Trigonal NbZn4 from first principles

This crystal was modelled from NbAu4 (R-3m) by replacing Au by Zn.

Our DFT code relaxed the cell in r2SCAN, with our DFT code's soft PAW datasets, plane waves to 500 eV, Gaussian smearing of 0.1 eV. That geometry also served for RPA@r2SCAN (VASP). A copy was also relaxed with the hybrid HSE06 (our DFT code) and the machine-learned potential PET-OMat-S.

Computing times, on virtual CPUs of a shared AMD EPYC server
Method | k-points | One run
r2SCAN (our DFT code) | 14×14×14 | 85 s on 1 CPU
r2SCAN (VASP) | 14×14×14 | not given
r2SCAN+rVV10 (our DFT code) | 14×14×14 | 53 s on 1 CPU
HSE06 (our DFT code) | 11×11×11 | 87 s on 12 CPUs
RPA@r2SCAN (VASP) | n/a | not given
PET-OMat-S | n/a | under 1 s on 1 CPU
PBEsol+DMFT (w2dynamics) | 14×14×14 | not given
One run is the wall time to compute the 5-atom cell from scratch, at fixed geometry with those k-points, plus any analysis of its bands, orbitals and charges, which differs between methods. The RPA's time for a cell covers about twenty starts of its program, on the primitive cell and several k-meshes, which count as one run. DMFT's k-points and times are for primitive cells, which can have fewer atoms, and one run covers its bands and all the iterations of its loop.

A machine-learned potential finds that this structure, once disturbed, distorts and gains at least 95 meV per atom. The RPA's numerical error is about 5 meV per atom in a crystal with a clear gap and 15 in one without, or at times three times that, so it doesn't resolve smaller differences. HSE06 tends to make a metal's bands too wide and its moments too large, so a GGA is often nearer to measurement. The density of states is a broadened average over interpolated bands, and can be 20% or more from the value at the Fermi level itself.

Property | r2SCAN | HSE06 | RPA@r2SCAN | PET-OMat-S
Formation energy (eV/atom) | 0.067 | 0.069 | 0.068 | 0.060
Volume per atom (Å³) | 15.17 | 15.68 | n/a | 15.93
Density of states at E_F (states/eV per atom) | 0.46 | 0.44 | n/a | n/a

It has no band gap in r2SCAN, and the states at the Fermi level are mainly Nb d and Zn p. It has none in HSE06 either. Dynamical mean-field theory (PBEsol+DMFT in w2dynamics; U = 3 eV and J = 0.48 eV on Nb d) describes the paramagnet at 600 K. Such results depend on U and J. The paramagnet is a Fermi liquid. It has a mass enhancement of 1.1 and no large unscreened d moment.

At 0 K, PET-OMat-S finds it unstable against strain. In r2SCAN it is unstable against its elements.

{"space_group": "R-3m (No. 166, hexagonal axes)", "abc_angstrom": [2.788, 2.788, 33.798], "angles": [90, 90, 120], "sites": [["Nb", "3a", 0, 0, 0], ["Zn", "6c", 0, 0, 0.1986], ["Zn", "6c", 0, 0, 0.4038]]}